Relaxed structures: W2Mo2S7Se

In W2Mo2S7Se, one Se atom in 4 was replaced by Cl, Br or Bi. All runs used one cell of 48 atoms, in which the atoms and the lattice relaxed.

W2Mo2S7Se (P3m1), relaxed in PBE+D3(BJ) (VASP):
{"group": "P3m1", "cell": {"a": 3.166, "c": 24.372}, "sites": [["Mo", "1a", 0, 0, 0.3757], ["Mo", "1a", 0, 0, 0.8705], ["S", "1a", 0, 0, 0.0634], ["S", "1a", 0, 0, 0.1923], ["S", "1a", 0, 0, 0.559], ["S", "1a", 0, 0, 0.6879], ["S", "1c", "2/3", "1/3", 0.3117], ["S", "1c", "2/3", "1/3", 0.4397], ["S", "1c", "2/3", "1/3", 0.8071], ["Se", "1c", "2/3", "1/3", 0.9414], ["W", "1c", "2/3", "1/3", 0.1279], ["W", "1c", "2/3", "1/3", 0.6234]]}

Br substituting for Se in W2Mo2S7Se (P3m1), 1 in 4, spin-polarized, relaxed in PBE+D3(BJ) (VASP):
{"group": "P3m1", "cell": {"a": 6.327, "c": 24.409}, "sites": [["Br", "1a", 0, 0, 0.947], ["Mo", "1c", "2/3", "1/3", 0.3756], ["Mo", "1c", "2/3", "1/3", 0.8698], ["Mo", "3d", 0.1664, 0.3328, 0.8698], ["Mo", "3d", 0.1666, 0.3333, 0.3756], ["S", "1a", 0, 0, 0.3117], ["S", "1a", 0, 0, 0.4395], ["S", "1a", 0, 0, 0.8066], ["S", "1c", "2/3", "1/3", 0.0638], ["S", "1c", "2/3", "1/3", 0.1929], ["S", "1c", "2/3", "1/3", 0.5587], ["S", "1c", "2/3", "1/3", 0.6875], ["S", "3d", 0, 0.5, 0.3117], ["S", "3d", 0.0039, 0.5019, 0.8065], ["S", "3d", 0.1666, 0.3331, 0.1927], ["S", "3d", 0.1667, 0.3333, 0.5587], ["S", "3d", 0.1667, 0.3333, 0.6875], ["S", "3d", 0.1669, 0.3338, 0.0639], ["S", "3d", 0.5, 0, 0.4395], ["Se", "3d", 0.5007, 0.0015, 0.9411], ["W", "1a", 0, 0, 0.1282], ["W", "1a", 0, 0, 0.6231], ["W", "3d", 0.5, 0, 0.6231], ["W", "3d", 0.5002, 0.0004, 0.1284]]}

Bi substituting for Se in W2Mo2S7Se (P3m1), 1 in 4, spin-polarized, relaxed in PBE+D3(BJ) (VASP):
{"group": "P3m1", "cell": {"a": 6.334, "c": 24.609}, "sites": [["Bi", "1a", 0, 0, 0.9546], ["Mo", "1c", "2/3", "1/3", 0.377], ["Mo", "1c", "2/3", "1/3", 0.8656], ["Mo", "3d", 0.1656, 0.3312, 0.8645], ["Mo", "3d", 0.1667, 0.3333, 0.377], ["S", "1a", 0, 0, 0.3137], ["S", "1a", 0, 0, 0.4404], ["S", "1a", 0, 0, 0.8025], ["S", "1c", "2/3", "1/3", 0.0674], ["S", "1c", "2/3", "1/3", 0.1955], ["S", "1c", "2/3", "1/3", 0.5584], ["S", "1c", "2/3", "1/3", 0.6859], ["S", "3d", 0, 0.5, 0.3137], ["S", "3d", 0.0001, 0.5, 0.8026], ["S", "3d", 0.1664, 0.3329, 0.1954], ["S", "3d", 0.1667, 0.3333, 0.5584], ["S", "3d", 0.1667, 0.3334, 0.6859], ["S", "3d", 0.1676, 0.3351, 0.0678], ["S", "3d", 0.5, 0, 0.4403], ["Se", "3d", 0.5004, 0.0008, 0.9358], ["W", "1a", 0, 0, 0.1314], ["W", "1a", 0, 0, 0.6222], ["W", "3d", 0.5, 0, 0.6221], ["W", "3d", 0.5002, 0.0004, 0.1317]]}
